Relaxed structures: SnPt2SSe5

Sheets with different numbers of (001) layers were taken from layered SnPt2SSe5, stacked as in the bulk. Indices refer to the conventional cell of the ordered crystal (Cm). Each sheet stands free in vacuum, and its atoms and in-plane lattice relaxed.

A sheet of SnPt2SSe5 (Cm), 1 layer, relaxed in PBE+D3(BJ) (VASP):
9
Lattice="9.7772 -0.009 0 -0.704 3.652 0 0 0 16.0727" pbc="T T F"
Se 4.746 2.809 6.484
Se 8.536 1.646 6.675
Se 2.085 0.402 6.75
Pt 2.796 2.433 8.04
Pt 0.018 0.004 8.101
Sn 6.252 1.205 8.06
S 4.039 0.779 9.304
Se 0.726 2.034 9.42
Se 7.094 3.261 9.604

A sheet of SnPt2SSe5 (Cm), 2 layers, relaxed in PBE+D3(BJ) (VASP):
18
Lattice="9.839 -0.0051 0 -0.707 3.6674 0 0 0 21.2619" pbc="T T F"
Se 4.768 2.821 6.377
Se 8.591 1.656 6.614
Se 2.084 0.402 6.659
Sn 6.27 1.209 7.941
Pt 2.808 2.443 7.934
Pt 0.018 0.003 8.035
S 4.053 0.781 9.182
Se 0.747 2.046 9.323
Se 7.109 3.272 9.49
Se 4.826 2.832 11.783
Se 2.128 0.41 12.043
Se 8.634 1.665 11.99
Pt 2.847 2.451 13.307
Pt 0.063 0.012 13.392
Sn 6.331 1.221 13.357
S 4.1 0.79 14.565
Se 0.778 2.052 14.708
Se 7.187 3.287 14.885
